Relaxed structures: Ga5AlN6

Biaxial strain was applied to Ga5AlN6 in the (001) plane. Positive strain is tensile. The atoms and the rest of the lattice relaxed, so that the only stress is the imposed one.

Ga5AlN6 (Cmmm), relaxed in MS-B86bl (VASP):
{"group": "Cmmm", "cell": {"a": 4.222, "b": 12.7, "c": 4.199}, "sites": [["Al", "2a", 0, 0, 0], ["Ga", "2c", 0, 0.5, 0.5], ["Ga", "4i", 0, 0.333, 0], ["Ga", "4j", 0, 0.1654, 0.5], ["N", "2b", 0, 0.5, 0], ["N", "2d", 0, 0, 0.5], ["N", "4i", 0, 0.1622, 0], ["N", "4j", 0, 0.3321, 0.5]]}

Ga5AlN6 (Cmmm), -2% biaxial strain in the (001) plane, relaxed in r2SCAN (our DFT code):
{"group": "Cmmm", "cell": {"a": 4.105, "b": 12.328, "c": 4.275}, "sites": [["Al", "2a", 0, 0, 0], ["Ga", "2c", 0, 0.5, 0.5], ["Ga", "4i", 0, 0.3332, 0], ["Ga", "4j", 0, 0.166, 0.5], ["N", "2b", 0, 0.5, 0], ["N", "2d", 0, 0, 0.5], ["N", "4i", 0, 0.1632, 0], ["N", "4j", 0, 0.3327, 0.5]]}

Ga5AlN6 (Cmmm), -2% biaxial strain in the (001) plane, relaxed in PBEsol (our DFT code):
{"group": "Cmmm", "cell": {"a": 4.109, "b": 12.337, "c": 4.274}, "sites": [["Al", "2a", 0, 0, 0], ["Ga", "2c", 0, 0.5, 0.5], ["Ga", "4i", 0, 0.3331, 0], ["Ga", "4j", 0, 0.166, 0.5], ["N", "2b", 0, 0.5, 0], ["N", "2d", 0, 0, 0.5], ["N", "4i", 0, 0.1633, 0], ["N", "4j", 0, 0.3327, 0.5]]}

Ga5AlN6 (Cmmm), -2% biaxial strain in the (001) plane, relaxed in MS-B86bl (VASP):
{"group": "Cmmm", "cell": {"a": 4.138, "b": 12.447, "c": 4.282}, "sites": [["Al", "2a", 0, 0, 0], ["Ga", "2c", 0, 0.5, 0.5], ["Ga", "4i", 0, 0.3331, 0], ["Ga", "4j", 0, 0.166, 0.5], ["N", "2b", 0, 0.5, 0], ["N", "2d", 0, 0, 0.5], ["N", "4i", 0, 0.1627, 0], ["N", "4j", 0, 0.3325, 0.5]]}

Ga5AlN6 (Cmmm), -1% biaxial strain in the (001) plane, relaxed in r2SCAN (our DFT code):
{"group": "Cmmm", "cell": {"a": 4.147, "b": 12.453, "c": 4.23}, "sites": [["Al", "2a", 0, 0, 0], ["Ga", "2c", 0, 0.5, 0.5], ["Ga", "4i", 0, 0.3332, 0], ["Ga", "4j", 0, 0.1659, 0.5], ["N", "2b", 0, 0.5, 0], ["N", "2d", 0, 0, 0.5], ["N", "4i", 0, 0.1631, 0], ["N", "4j", 0, 0.3326, 0.5]]}

Ga5AlN6 (Cmmm), -1% biaxial strain in the (001) plane, relaxed in PBEsol (our DFT code):
{"group": "Cmmm", "cell": {"a": 4.151, "b": 12.462, "c": 4.232}, "sites": [["Al", "2a", 0, 0, 0], ["Ga", "2c", 0, 0.5, 0.5], ["Ga", "4i", 0, 0.3331, 0], ["Ga", "4j", 0, 0.1659, 0.5], ["N", "2b", 0, 0.5, 0], ["N", "2d", 0, 0, 0.5], ["N", "4i", 0, 0.1632, 0], ["N", "4j", 0, 0.3326, 0.5]]}

Ga5AlN6 (Cmmm), -1% biaxial strain in the (001) plane, relaxed in MS-B86bl (VASP):
{"group": "Cmmm", "cell": {"a": 4.18, "b": 12.574, "c": 4.239}, "sites": [["Al", "2a", 0, 0, 0], ["Ga", "2c", 0, 0.5, 0.5], ["Ga", "4i", 0, 0.3331, 0], ["Ga", "4j", 0, 0.1656, 0.5], ["N", "2b", 0, 0.5, 0], ["N", "2d", 0, 0, 0.5], ["N", "4i", 0, 0.1624, 0], ["N", "4j", 0, 0.3323, 0.5]]}

Ga5AlN6 (Cmmm), +1% biaxial strain in the (001) plane, relaxed in r2SCAN (our DFT code):
{"group": "Cmmm", "cell": {"a": 4.231, "b": 12.705, "c": 4.149}, "sites": [["Al", "2a", 0, 0, 0], ["Ga", "2c", 0, 0.5, 0.5], ["Ga", "4i", 0, 0.3335, 0], ["Ga", "4j", 0, 0.1658, 0.5], ["N", "2b", 0, 0.5, 0], ["N", "2d", 0, 0, 0.5], ["N", "4i", 0, 0.1627, 0], ["N", "4j", 0, 0.3325, 0.5]]}

Ga5AlN6 (Cmmm), +1% biaxial strain in the (001) plane, relaxed in PBEsol (our DFT code):
{"group": "Cmmm", "cell": {"a": 4.234, "b": 12.714, "c": 4.154}, "sites": [["Al", "2a", 0, 0, 0], ["Ga", "2c", 0, 0.5, 0.5], ["Ga", "4i", 0, 0.3333, 0], ["Ga", "4j", 0, 0.1658, 0.5], ["N", "2b", 0, 0.5, 0], ["N", "2d", 0, 0, 0.5], ["N", "4i", 0, 0.1628, 0], ["N", "4j", 0, 0.3325, 0.5]]}

Ga5AlN6 (Cmmm), +1% biaxial strain in the (001) plane, relaxed in MS-B86bl (VASP):
{"group": "Cmmm", "cell": {"a": 4.265, "b": 12.828, "c": 4.162}, "sites": [["Al", "2a", 0, 0, 0], ["Ga", "2c", 0, 0.5, 0.5], ["Ga", "4i", 0, 0.3332, 0], ["Ga", "4j", 0, 0.1654, 0.5], ["N", "2b", 0, 0.5, 0], ["N", "2d", 0, 0, 0.5], ["N", "4i", 0, 0.162, 0], ["N", "4j", 0, 0.332, 0.5]]}

Ga5AlN6 (Cmmm), +2% biaxial strain in the (001) plane, relaxed in r2SCAN (our DFT code):
{"group": "Cmmm", "cell": {"a": 4.273, "b": 12.831, "c": 4.112}, "sites": [["Al", "2a", 0, 0, 0], ["Ga", "2c", 0, 0.5, 0.5], ["Ga", "4i", 0, 0.3337, 0], ["Ga", "4j", 0, 0.1658, 0.5], ["N", "2b", 0, 0.5, 0], ["N", "2d", 0, 0, 0.5], ["N", "4i", 0, 0.1625, 0], ["N", "4j", 0, 0.3324, 0.5]]}

Ga5AlN6 (Cmmm), +2% biaxial strain in the (001) plane, relaxed in PBEsol (our DFT code):
{"group": "Cmmm", "cell": {"a": 4.276, "b": 12.84, "c": 4.119}, "sites": [["Al", "2a", 0, 0, 0], ["Ga", "2c", 0, 0.5, 0.5], ["Ga", "4i", 0, 0.3335, 0], ["Ga", "4j", 0, 0.1658, 0.5], ["N", "2b", 0, 0.5, 0], ["N", "2d", 0, 0, 0.5], ["N", "4i", 0, 0.1626, 0], ["N", "4j", 0, 0.3324, 0.5]]}

Ga5AlN6 (Cmmm), +2% biaxial strain in the (001) plane, relaxed in MS-B86bl (VASP):
{"group": "Cmmm", "cell": {"a": 4.307, "b": 12.955, "c": 4.126}, "sites": [["Al", "2a", 0, 0, 0], ["Ga", "2c", 0, 0.5, 0.5], ["Ga", "4i", 0, 0.3341, 0], ["Ga", "4j", 0, 0.1655, 0.5], ["N", "2b", 0, 0.5, 0], ["N", "2d", 0, 0, 0.5], ["N", "4i", 0, 0.1617, 0], ["N", "4j", 0, 0.332, 0.5]]}

Ga5AlN6 (Cmmm), +2% biaxial strain in the (001) plane, other dimensions held, relaxed in r2SCAN (our DFT code):
{"group": "Cmmm", "cell": {"a": 4.273, "b": 12.831, "c": 4.188}, "sites": [["Al", "2a", 0, 0, 0], ["Ga", "2c", 0, 0.5, 0.5], ["Ga", "4i", 0, 0.3337, 0], ["Ga", "4j", 0, 0.1658, 0.5], ["N", "2b", 0, 0.5, 0], ["N", "2d", 0, 0, 0.5], ["N", "4i", 0, 0.1626, 0], ["N", "4j", 0, 0.3325, 0.5]]}

Ga5AlN6 (Cmmm), +2% biaxial strain in the (001) plane, other dimensions held, relaxed in PBEsol (our DFT code):
{"group": "Cmmm", "cell": {"a": 4.276, "b": 12.84, "c": 4.192}, "sites": [["Al", "2a", 0, 0, 0], ["Ga", "2c", 0, 0.5, 0.5], ["Ga", "4i", 0, 0.3335, 0], ["Ga", "4j", 0, 0.1658, 0.5], ["N", "2b", 0, 0.5, 0], ["N", "2d", 0, 0, 0.5], ["N", "4i", 0, 0.1627, 0], ["N", "4j", 0, 0.3325, 0.5]]}

Ga5AlN6 (Cmmm), +2% biaxial strain in the (001) plane, other dimensions held, relaxed in MS-B86bl (VASP):
{"group": "Cmmm", "cell": {"a": 4.307, "b": 12.955, "c": 4.199}, "sites": [["Al", "2a", 0, 0, 0], ["Ga", "2c", 0, 0.5, 0.5], ["Ga", "4i", 0, 0.3336, 0], ["Ga", "4j", 0, 0.1657, 0.5], ["N", "2b", 0, 0.5, 0], ["N", "2d", 0, 0, 0.5], ["N", "4i", 0, 0.1619, 0], ["N", "4j", 0, 0.332, 0.5]]}
